Relaxed structures: Ga2AlAs2Sb

Films of Ga2AlAs2Sb with (11-20) faces were cut to different thicknesses. Each has the bulk's composition, and bare surfaces. Indices refer to the conventional cell of the ordered crystal (P3m1). The in-plane lattice was held at the bulk's, and all atoms relaxed.

The (11-20) surface of Ga2AlAs2Sb (P3m1), 4.1 Å film, relaxed in r2SCAN:
12
Lattice="10.1187 0 0 0 7.1389 0 0 0 15.0586" pbc="T T F"
Sb 9.161 1.38 6.062
As 2.434 3.785 6.347
As 5.727 6.096 6.371
Al 6.8 0.965 7.232
Ga 0.201 3.432 7.245
Ga 3.502 5.76 7.284
Ga 3.502 2.19 7.775
Al 6.8 4.534 7.826
Ga 0.201 7.001 7.813
As 2.434 0.216 8.711
As 5.727 2.526 8.687
Sb 9.161 4.949 8.996

The (11-20) surface of Ga2AlAs2Sb (P3m1), 6.2 Å film, relaxed in r2SCAN:
18
Lattice="10.1187 0 0 0 7.1389 0 0 0 17.1173" pbc="T T F"
Sb 9.294 1.118 6.092
As 2.629 3.57 6.347
As 5.818 5.962 6.358
Ga 0.25 3.394 6.801
Al 6.764 0.998 6.92
Ga 3.479 5.772 6.959
As 2.425 0.192 8.559
Ga 10.049 0.28 8.559
As 5.77 2.546 8.559
Ga 3.261 2.566 8.559
Sb 9.157 4.928 8.559
Al 6.468 4.972 8.559
Al 6.764 0.998 10.197
Ga 3.479 5.772 10.158
Ga 0.25 3.394 10.317
As 2.629 3.57 10.77
As 5.818 5.962 10.759
Sb 9.294 1.118 11.025

The (11-20) surface of Ga2AlAs2Sb (P3m1), 8.2 Å film, relaxed in r2SCAN:
24
Lattice="10.1187 0 0 0 7.1389 0 0 0 19.1759" pbc="T T F"
Sb 9.278 1.132 6
As 2.634 3.568 6.354
As 5.834 5.951 6.377
Ga 0.271 3.33 6.871
Al 6.811 0.951 7.03
Ga 3.527 5.724 7.076
Ga 0.018 0.173 8.344
Ga 3.288 2.492 8.482
Al 6.533 4.877 8.475
As 2.476 0.132 8.617
As 5.777 2.493 8.618
Sb 9.206 4.87 8.601
Sb 9.206 1.301 10.575
As 2.476 3.702 10.558
As 5.777 6.063 10.558
Al 6.533 1.308 10.701
Ga 3.288 6.061 10.694
Ga 0.018 3.743 10.832
Ga 3.527 2.155 12.1
Al 6.811 4.52 12.146
Ga 0.271 6.9 12.305
As 5.834 2.381 12.799
As 2.634 7.138 12.822
Sb 9.278 4.701 13.176

The (11-20) surface of Ga2AlAs2Sb (P3m1), 10.3 Å film, relaxed in r2SCAN:
30
Lattice="10.1187 0 0 0 7.1389 0 0 0 21.2345" pbc="T T F"
Sb 9.304 1.082 6.01
As 2.671 3.535 6.383
As 5.851 5.927 6.413
Ga 0.295 3.299 6.811
Al 6.833 0.932 7.023
Ga 3.541 5.704 7.078
Ga 0.018 0.153 8.383
Ga 3.309 2.481 8.534
Al 6.536 4.869 8.532
Sb 9.208 4.854 8.492
As 2.475 0.129 8.597
As 5.791 2.485 8.596
Al 6.547 1.268 10.617
Sb 9.225 1.253 10.617
As 2.547 3.645 10.617
Ga 0.089 3.676 10.617
Ga 3.281 6.038 10.617
As 5.777 6.024 10.617
As 2.475 0.129 12.637
As 5.791 2.485 12.639
Ga 3.309 2.481 12.7
Al 6.536 4.869 12.703
Sb 9.208 4.854 12.743
Ga 0.018 0.153 12.851
Al 6.833 0.932 14.211
Ga 3.541 5.704 14.156
Ga 0.295 3.299 14.424
As 5.851 5.927 14.822
As 2.671 3.535 14.852
Sb 9.304 1.082 15.224

The (11-20) surface of Ga2AlAs2Sb (P3m1), 10.3 Å film, relaxed in PBEsol:
30
Lattice="10.0983 0 0 0 7.1263 0 0 0 21.2345" pbc="T T F"
Sb 9.292 1.071 6.016
As 2.671 3.526 6.384
As 5.848 5.908 6.405
Ga 0.295 3.283 6.837
Al 6.842 0.913 7.068
Ga 3.542 5.689 7.105
Ga 0.012 0.161 8.386
Ga 3.297 2.482 8.539
Al 6.516 4.871 8.537
Sb 9.183 4.85 8.499
As 2.466 0.136 8.605
As 5.774 2.49 8.6
Al 6.528 1.272 10.617
Sb 9.201 1.251 10.617
As 2.54 3.641 10.617
Ga 0.085 3.67 10.617
Ga 3.267 6.031 10.617
As 5.757 6.019 10.617
As 2.466 0.136 12.63
As 5.774 2.49 12.635
Ga 3.297 2.482 12.695
Al 6.516 4.871 12.698
Sb 9.183 4.85 12.736
Ga 0.012 0.161 12.848
Ga 3.542 5.689 14.13
Al 6.842 0.913 14.166
Ga 0.295 3.283 14.397
As 5.848 5.908 14.83
As 2.671 3.526 14.85
Sb 9.292 1.071 15.218
